Relaxed structures: TaN

The outermost plane of Ta on both faces of a (10-10) film of TaN was replaced by V, Nb or W. The film has 10 atoms in its cell. They relaxed, at the in-plane lattice that an earlier step gave it.

A (10-10) film of TaN, about 8 Å thick, relaxed in PBEsol (VASP):
10
Lattice="5.184 0 0 0 2.8983 0 0 0 18.9856" pbc="T T F"
Ta 2.487 1.449 6.698
N 1.031 0 6.793
N 3.657 0 7.657
Ta 0.004 1.449 8.011
N 0.595 0 9.493
Ta 2.638 0 9.493
Ta 0.004 1.449 10.974
N 3.657 0 11.329
N 1.031 0 12.193
Ta 2.487 1.449 12.288

A (10-10) film of TaN, about 8 Å thick, with V for the outermost Ta, spin-polarized, relaxed in PBEsol (VASP):
10
Lattice="5.184 0 0 0 2.8983 0 0 0 18.5895" pbc="T T F"
N 1.128 0 6.685
V 2.443 1.449 6.723
N 3.641 0 7.461
Ta 5.175 1.449 7.801
N 0.556 0 9.295
Ta 2.628 0 9.295
Ta 5.175 1.449 10.788
N 3.641 0 11.128
N 1.128 0 11.904
V 2.443 1.449 11.867

A (10-10) film of TaN, about 8 Å thick, with Nb for the outermost Ta, relaxed in PBEsol (VASP):
10
Lattice="5.184 0 0 0 2.8983 0 0 0 18.5895" pbc="T T F"
Nb 2.487 1.449 6.496
N 1.027 0 6.605
N 3.659 0 7.476
Ta 0.003 1.449 7.814
N 0.597 0 9.295
Ta 2.642 0 9.295
Ta 0.003 1.449 10.776
N 3.659 0 11.114
N 1.027 0 11.985
Nb 2.487 1.449 12.094

A (10-10) film of TaN, about 8 Å thick, with W for the outermost Ta, relaxed in PBEsol (VASP):
10
Lattice="5.184 0 0 0 2.8983 0 0 0 18.5895" pbc="T T F"
N 1.042 0 6.539
W 2.466 1.449 6.632
N 3.659 0 7.51
Ta 0.009 1.449 7.778
N 0.588 0 9.295
Ta 2.65 0 9.295
Ta 0.009 1.449 10.811
N 3.659 0 11.079
W 2.466 1.449 11.958
N 1.042 0 12.051
